Computed properties of YCuZn (P-62m)

The starting structure is a calculated one from the Alexandria database (agm002147154).

How was it computed?
The geometry is from r2SCAN (our DFT code, 500 eV cutoff) under symmetry constraints. Single-point runs followed with the hybrid HSE06 (our DFT code). Values from PBEsol (our DFT code) and the machine-learned potential PET-MAD-S 1.6 follow a separate relaxation.

Computing times, on virtual CPUs of a shared AMD EPYC server
Method | k-points | One run
r2SCAN (our DFT code) | 5×5×8 | 50 s on 1 CPU
r2SCAN (VASP) | 5×5×8 | not given
PBEsol (our DFT code) | 5×5×8 | 31 s on 1 CPU
r2SCAN+SOC (our DFT code) | 5×5×8 | 2 min on 1 CPU
HSE06 (our DFT code) | 5×5×8 | 2.1 min on 6 CPUs
PET-MAD-S 1.6 | n/a | under 1 s on 1 CPU
One run is the wall time to compute the 9-atom cell from scratch, at fixed geometry with those k-points, plus any analysis of its bands, orbitals and charges, which differs between methods.

HSE06 tends to make a metal's bands too wide and its moments too large, so a GGA is often nearer to measurement. The density of states is a broadened average over interpolated bands, and can be 20% or more from the value at the Fermi level itself.

Where are the atoms?
The crystal is hexagonal (P-62m). Its primitive cell in POSCAR format:
YCuZn
1.0
7.1202 0 0
-3.5601 6.1663 0
0 0 3.8015
Cu Zn Y
3 3 3
Direct
0 0 0
0.3333 0.6667 0.5
0.6667 0.3333 0.5
0.7588 0 0.5
0.2412 0.2412 0.5
0 0.7588 0.5
0.4124 0 0
0.5876 0.5876 0
0 0.4124 0

What does the calculation predict?
Formation energy (eV/atom): r2SCAN gives −0.353, PBEsol gives −0.336, PET-MAD-S 1.6 gives −0.378
Volume per atom (Å³): r2SCAN gives 18.54, PBEsol gives 18.00, PET-MAD-S 1.6 gives 18.60
Bulk modulus (GPa): PBEsol gives 87, PET-MAD-S 1.6 gives 75
Density of states at E_F (states/eV per atom): r2SCAN gives 0.65, HSE06 gives 0.54, PBEsol gives 0.69
Shear modulus (GPa): PBEsol gives 35, PET-MAD-S 1.6 gives 34
Debye temperature from elasticity (K): PBEsol gives 289, PET-MAD-S 1.6 gives 289
Highest phonon at Γ (cm⁻¹): PBEsol gives 194, PET-MAD-S 1.6 gives 179

It has no band gap in r2SCAN. It has none in HSE06 either.

What is known of its stability?
At 0 K, PBEsol finds no imaginary vibration at the zone centre.